Relaxed structures: Hf2Nb2TiC5

Hydrostatic pressure was applied to Hf2Nb2TiC5. The atoms and the lattice relaxed at each pressure.

Hf2Nb2TiC5 (I4mm), relaxed in SCAN (VASP):
{"group": "I4mm", "cell": {"a": 3.191, "c": 22.433}, "sites": [["C", "2a", 0, 0, 0.097], ["C", "2a", 0, 0, 0.3004], ["C", "2a", 0, 0, 0.5016], ["C", "2a", 0, 0, 0.7], ["C", "2a", 0, 0, 0.9011], ["Hf", "2a", 0, 0, 0.1989], ["Hf", "2a", 0, 0, 0.4025], ["Nb", "2a", 0, 0, 0.5968], ["Nb", "2a", 0, 0, 0.8011], ["Ti", "2a", 0, 0, 0.0007]]}

Hf2Nb2TiC5 (I4mm), at 2 GPa, relaxed in PBEsol (VASP):
{"group": "I4mm", "cell": {"a": 3.17, "c": 22.292}, "sites": [["C", "2a", 0, 0, 0.0968], ["C", "2a", 0, 0, 0.3004], ["C", "2a", 0, 0, 0.5018], ["C", "2a", 0, 0, 0.6998], ["C", "2a", 0, 0, 0.9012], ["Hf", "2a", 0, 0, 0.1989], ["Hf", "2a", 0, 0, 0.4024], ["Nb", "2a", 0, 0, 0.5971], ["Nb", "2a", 0, 0, 0.801], ["Ti", "2a", 0, 0, 0.0006]]}

Hf2Nb2TiC5 (I4mm), at 2 GPa, relaxed in SCAN (VASP):
{"group": "I4mm", "cell": {"a": 3.183, "c": 22.381}, "sites": [["C", "2a", 0, 0, 0.097], ["C", "2a", 0, 0, 0.3004], ["C", "2a", 0, 0, 0.5016], ["C", "2a", 0, 0, 0.7], ["C", "2a", 0, 0, 0.9011], ["Hf", "2a", 0, 0, 0.1989], ["Hf", "2a", 0, 0, 0.4025], ["Nb", "2a", 0, 0, 0.5968], ["Nb", "2a", 0, 0, 0.8011], ["Ti", "2a", 0, 0, 0.0007]]}

Hf2Nb2TiC5 (I4mm), at 4 GPa, relaxed in PBEsol (VASP):
{"group": "I4mm", "cell": {"a": 3.163, "c": 22.242}, "sites": [["C", "2a", 0, 0, 0.0968], ["C", "2a", 0, 0, 0.3004], ["C", "2a", 0, 0, 0.5018], ["C", "2a", 0, 0, 0.6998], ["C", "2a", 0, 0, 0.9012], ["Hf", "2a", 0, 0, 0.1989], ["Hf", "2a", 0, 0, 0.4023], ["Nb", "2a", 0, 0, 0.5971], ["Nb", "2a", 0, 0, 0.801], ["Ti", "2a", 0, 0, 0.0006]]}

Hf2Nb2TiC5 (I4mm), at 4 GPa, relaxed in SCAN (VASP):
{"group": "I4mm", "cell": {"a": 3.176, "c": 22.33}, "sites": [["C", "2a", 0, 0, 0.097], ["C", "2a", 0, 0, 0.3003], ["C", "2a", 0, 0, 0.5016], ["C", "2a", 0, 0, 0.6999], ["C", "2a", 0, 0, 0.9011], ["Hf", "2a", 0, 0, 0.1989], ["Hf", "2a", 0, 0, 0.4025], ["Nb", "2a", 0, 0, 0.5969], ["Nb", "2a", 0, 0, 0.801], ["Ti", "2a", 0, 0, 0.0008]]}

Hf2Nb2TiC5 (I4mm), at 6 GPa, relaxed in PBEsol (VASP):
{"group": "I4mm", "cell": {"a": 3.156, "c": 22.193}, "sites": [["C", "2a", 0, 0, 0.0968], ["C", "2a", 0, 0, 0.3004], ["C", "2a", 0, 0, 0.5017], ["C", "2a", 0, 0, 0.6998], ["C", "2a", 0, 0, 0.9013], ["Hf", "2a", 0, 0, 0.1989], ["Hf", "2a", 0, 0, 0.4023], ["Nb", "2a", 0, 0, 0.5972], ["Nb", "2a", 0, 0, 0.801], ["Ti", "2a", 0, 0, 0.0006]]}

Hf2Nb2TiC5 (I4mm), at 6 GPa, relaxed in SCAN (VASP):
{"group": "I4mm", "cell": {"a": 3.169, "c": 22.282}, "sites": [["C", "2a", 0, 0, 0.097], ["C", "2a", 0, 0, 0.3003], ["C", "2a", 0, 0, 0.5016], ["C", "2a", 0, 0, 0.6999], ["C", "2a", 0, 0, 0.9012], ["Hf", "2a", 0, 0, 0.1989], ["Hf", "2a", 0, 0, 0.4025], ["Nb", "2a", 0, 0, 0.5969], ["Nb", "2a", 0, 0, 0.801], ["Ti", "2a", 0, 0, 0.0008]]}

Hf2Nb2TiC5 (I4mm), at 8 GPa, relaxed in PBEsol (VASP):
{"group": "I4mm", "cell": {"a": 3.149, "c": 22.146}, "sites": [["C", "2a", 0, 0, 0.0968], ["C", "2a", 0, 0, 0.3004], ["C", "2a", 0, 0, 0.5017], ["C", "2a", 0, 0, 0.6998], ["C", "2a", 0, 0, 0.9013], ["Hf", "2a", 0, 0, 0.1989], ["Hf", "2a", 0, 0, 0.4023], ["Nb", "2a", 0, 0, 0.5972], ["Nb", "2a", 0, 0, 0.801], ["Ti", "2a", 0, 0, 0.0005]]}

Hf2Nb2TiC5 (I4mm), at 8 GPa, relaxed in SCAN (VASP):
{"group": "I4mm", "cell": {"a": 3.162, "c": 22.234}, "sites": [["C", "2a", 0, 0, 0.097], ["C", "2a", 0, 0, 0.3003], ["C", "2a", 0, 0, 0.5016], ["C", "2a", 0, 0, 0.6999], ["C", "2a", 0, 0, 0.9012], ["Hf", "2a", 0, 0, 0.1988], ["Hf", "2a", 0, 0, 0.4024], ["Nb", "2a", 0, 0, 0.597], ["Nb", "2a", 0, 0, 0.801], ["Ti", "2a", 0, 0, 0.0008]]}
